Monoclinic Sc3AlGa2N6 from first principles

This crystal was derived from ScAlN2 (P4/mmm; itself made from ScN by substitution) by replacing 66.7% of the Al by Ga in an ordered pattern.

How was it computed?
Structure relaxed by PBEsol in a DFT program. Also run on that structure: the hybrid HSE06. Relaxed separately: the machine-learned potential MACE-MPA-0.

Computing times, on virtual CPUs of a shared Intel Xeon (Granite Rapids) server
Method | k-points | One run
PBEsol | 8×8×5 | 1.7 min on 1 CPU
HSE06 | 4×4×3 | 2.7 min on 2 CPUs
MACE-MPA-0 | n/a | under 1 s on 1 CPU
One run is the wall time to compute the 12-atom cell from scratch, at fixed geometry with those k-points, plus any analysis of its bands, orbitals and charges, which differs between methods.

Where are the atoms?
The crystal is monoclinic (C2/m). Its primitive cell in extended XYZ format, in Å:
12
Lattice="3.0604 -3.0604 0 -3.0581 0.0023 -4.3997 3.0546 3.0546 -4.3989" pbc="T T T"
N 3.033 -0.027 -6.602
N 0 0 -2.2
N 0.023 0.023 -6.596
N 1.529 -1.532 -4.238
N 1.527 1.527 -4.399
N 1.531 -1.529 -0.162
Al 1.53 -1.53 -2.2
Ga 1.535 1.535 -2.252
Ga 1.519 1.519 -6.546
Sc 0.009 0.009 -0.019
Sc -0.01 -0.01 -4.38
Sc 3.057 -0.003 -4.399

What does the calculation predict?
Property | Method and value
Band gap (eV) | PBEsol gives 0.31, HSE06 gives 1.48
Formation energy (eV/atom) | PBEsol gives −1.194, MACE-MPA-0 gives −1.096
Volume per atom (Å³) | PBEsol gives 10.28, MACE-MPA-0 gives 10.72
Bulk modulus (GPa) | PBEsol gives 189, MACE-MPA-0 gives 177
Harmonic-mean electron mass (m_e) | PBEsol gives 0.308
Harmonic-mean hole mass (m_e) | PBEsol gives 0.26

In PBEsol the gap is indirect; the valence edge is mainly N p.

What is known of its stability?
At 0 K, PBEsol finds no imaginary vibration at the zone centre, though MACE-MPA-0 finds it unstable, with imaginary vibration at the zone centre (down to 49i cm⁻¹).